Tetragonal FeAuZn from first principles

The starting structure is a calculated one from the Alexandria database (agm001042890).

The geometry is from r2SCAN (our DFT code, 500 eV cutoff) under symmetry constraints. Single-point runs followed with the hybrid HSE06 (our DFT code). Values from PBEsol (our DFT code) and the machine-learned potential SevenNet-l3i5 follow a separate relaxation.

Computing times, on virtual CPUs of a shared Intel Xeon server
Method | k-points | One run
r2SCAN (our DFT code) | 12×12×4 | 2 min on 6 CPUs
r2SCAN (VASP) | 12×12×4 | not given
PBEsol (our DFT code) | 12×12×4 | 2.1 min on 2 CPUs
r2SCAN+rVV10 (our DFT code) | 12×12×4 | 1.8 min on 2 CPUs
HSE06 (our DFT code) | 11×11×4 | 1.8 min on 12 CPUs
HSE12s (our DFT code) | 11×11×4 | 1.8 min on 12 CPUs
SevenNet-l3i5 | n/a | 1.3 s on 1 CPU
PBEsol+DMFT (w2dynamics) | 12×12×4 | not given
One run is the wall time to compute the 6-atom cell from scratch, at fixed geometry with those k-points, plus any analysis of its bands, orbitals and charges, which differs between methods. DMFT's k-points and times are for primitive cells, which can have fewer atoms, and one run covers its bands and all the iterations of its loop.

r2SCAN tends to overstate a metal's moments. HSE06 tends to make a metal's bands too wide and its moments too large, so a GGA is often nearer to measurement. The density of states is a broadened average over interpolated bands, and can be 20% or more from the value at the Fermi level itself. The spins were started parallel, and another order may lie lower.

Property | Method and value
Formation energy (eV/atom) | r2SCAN gives −0.058, PBEsol gives −0.051, SevenNet-l3i5 gives −0.085
Spin moment per atom (μB) | r2SCAN gives 0.88, HSE06 gives 0.95, PBEsol gives 0.70
Volume per atom (Å³) | r2SCAN gives 14.42, PBEsol gives 13.77, SevenNet-l3i5 gives 14.40
Bulk modulus (GPa) | PBEsol gives 144, SevenNet-l3i5 gives 123
Density of states at E_F (states/eV per atom) | r2SCAN gives 0.45, HSE06 gives 0.29, PBEsol gives 0.69
Highest phonon at Γ (cm⁻¹) | PBEsol gives 275, SevenNet-l3i5 gives 240

It has no band gap in r2SCAN. It has none in HSE06 or HSE12s either. Dynamical mean-field theory (PBEsol+DMFT in w2dynamics; U = 6.6 eV and J = 0.82 eV on Fe d) describes the paramagnet at 600 K. Such results depend on U and J. The paramagnet is a metal whose quasiparticles are damped, so its mass enhancement is rough. It has a mass enhancement of 4.6 and unscreened d moments of up to 1.8 μB.

At 0 K, PBEsol finds no imaginary vibration at the zone centre.

The crystal is tetragonal (P4/nmm). Its primitive cell in POSCAR format:
FeAuZn
1.0
3.0557 0 0
0 3.0557 0
0 0 9.2638
Fe Zn Au
2 2 2
Direct
0.5 0 0.0616
0 0.5 0.9384
0.5 0 0.7788
0 0.5 0.2212
0.5 0 0.3893
0 0.5 0.6107